Relaxed structures: MgTiIrRh

One point defect at a time was put into MgTiIrRh: Rh-on-Mg antisite; Ti-on-Ir antisite. The perfect cell has 32 atoms. Its lattice was held, and the atoms relaxed.

A neutral Rh-on-Mg antisite in MgTiIrRh (F-43m), 32-atom cell, relaxed in r2SCAN:
{"group": "F-43m", "cell": {"a": 12.298}, "sites": [["Ir", "16e", 0.1244, 0.1244, 0.3756], ["Ir", "16e", 0.126, 0.126, 0.874], ["Mg", "4b", 0, 0, 0.5], ["Mg", "24g", 0.0003, 0.25, 0.75], ["Rh", "4a", 0, 0, 0], ["Rh", "16e", 0.125, 0.125, 0.625], ["Rh", "16e", 0.1275, 0.1275, 0.1275], ["Ti", "4c", 0.25, 0.25, 0.25], ["Ti", "4d", 0.25, 0.25, 0.75], ["Ti", "24f", 0, 0, 0.2451]]}

A neutral Rh-on-Mg antisite in MgTiIrRh (F-43m), 32-atom cell, relaxed in PBEsol:
{"group": "F-43m", "cell": {"a": 12.244}, "sites": [["Ir", "16e", 0.1245, 0.1245, 0.3755], ["Ir", "16e", 0.1259, 0.1259, 0.8741], ["Mg", "4b", 0, 0, 0.5], ["Mg", "24g", 0.0002, 0.25, 0.75], ["Rh", "4a", 0, 0, 0], ["Rh", "16e", 0.1251, 0.1251, 0.6251], ["Rh", "16e", 0.1273, 0.1273, 0.1273], ["Ti", "4c", 0.25, 0.25, 0.25], ["Ti", "4d", 0.25, 0.25, 0.75], ["Ti", "24f", 0, 0, 0.2449]]}

A neutral Ti-on-Ir antisite in MgTiIrRh (F-43m), 32-atom cell, relaxed in r2SCAN:
{"group": "F-43m", "cell": {"a": 12.298}, "sites": [["Ir", "4b", 0, 0, 0.5], ["Ir", "24g", 0.0002, 0.25, 0.25], ["Mg", "16e", 0.1236, 0.1236, 0.6236], ["Mg", "16e", 0.1281, 0.1281, 0.1281], ["Rh", "4c", 0.25, 0.25, 0.25], ["Rh", "4d", 0.25, 0.25, 0.75], ["Rh", "24f", 0, 0, 0.2457], ["Ti", "4a", 0, 0, 0], ["Ti", "16e", 0.1239, 0.1239, 0.3761], ["Ti", "16e", 0.1287, 0.1287, 0.8713]]}

A neutral Ti-on-Ir antisite in MgTiIrRh (F-43m), 32-atom cell, relaxed in PBEsol:
{"group": "F-43m", "cell": {"a": 12.244}, "sites": [["Ir", "4b", 0, 0, 0.5], ["Ir", "24g", 0.0002, 0.25, 0.25], ["Mg", "16e", 0.1238, 0.1238, 0.6238], ["Mg", "16e", 0.1278, 0.1278, 0.1278], ["Rh", "4c", 0.25, 0.25, 0.25], ["Rh", "4d", 0.25, 0.25, 0.75], ["Rh", "24f", 0, 0, 0.2463], ["Ti", "4a", 0, 0, 0], ["Ti", "16e", 0.1239, 0.1239, 0.3761], ["Ti", "16e", 0.1282, 0.1282, 0.8718]]}
